Relaxed structures: Ta3VS10

Hydrostatic pressure was applied to Ta3VS10. The atoms and the lattice relaxed at each pressure.

Ta3VS10 (P4mm), at 1 GPa, spin-polarized, relaxed in PBE (VASP):
{"group": "P4mm", "cell": {"a": 6.4, "c": 11.163}, "sites": [["S", "1a", 0, 0, 0.0089], ["S", "1b", 0.5, 0.5, 0.4958], ["S", "4d", 0.2464, 0.2464, 0.2443], ["S", "4d", 0.2504, 0.2504, 0.7532], ["Ta", "1a", 0, 0, 0.8098], ["Ta", "1b", 0.5, 0.5, 0.2901], ["Ta", "1b", 0.5, 0.5, 0.6991], ["V", "1a", 0, 0, 0.2063]]}

Ta3VS10 (P4mm), at 2 GPa, spin-polarized, relaxed in PBE (VASP):
{"group": "P4mm", "cell": {"a": 6.393, "c": 10.963}, "sites": [["S", "1a", 0, 0, 0.01], ["S", "1b", 0.5, 0.5, 0.4948], ["S", "4d", 0.2458, 0.2458, 0.2444], ["S", "4d", 0.2504, 0.2504, 0.7535], ["Ta", "1a", 0, 0, 0.8079], ["Ta", "1b", 0.5, 0.5, 0.2869], ["Ta", "1b", 0.5, 0.5, 0.7005], ["V", "1a", 0, 0, 0.2084]]}

Ta3VS10 (P4mm), at 3 GPa, spin-polarized, relaxed in PBE (VASP):
{"group": "P4mm", "cell": {"a": 6.391, "c": 10.746}, "sites": [["S", "1a", 0, 0, 0.011], ["S", "1b", 0.5, 0.5, 0.4938], ["S", "4d", 0.2453, 0.2453, 0.2447], ["S", "4d", 0.2504, 0.2504, 0.7535], ["Ta", "1a", 0, 0, 0.8055], ["Ta", "1b", 0.5, 0.5, 0.2832], ["Ta", "1b", 0.5, 0.5, 0.7023], ["V", "1a", 0, 0, 0.2112]]}

Ta3VS10 (P4mm), at 4 GPa, spin-polarized, relaxed in PBE (VASP):
{"group": "P4mm", "cell": {"a": 6.395, "c": 10.506}, "sites": [["S", "1a", 0, 0, 0.0118], ["S", "1b", 0.5, 0.5, 0.4928], ["S", "4d", 0.2449, 0.2449, 0.2451], ["S", "4d", 0.2504, 0.2504, 0.7535], ["Ta", "1a", 0, 0, 0.8027], ["Ta", "1b", 0.5, 0.5, 0.2787], ["Ta", "1b", 0.5, 0.5, 0.7046], ["V", "1a", 0, 0, 0.2149]]}
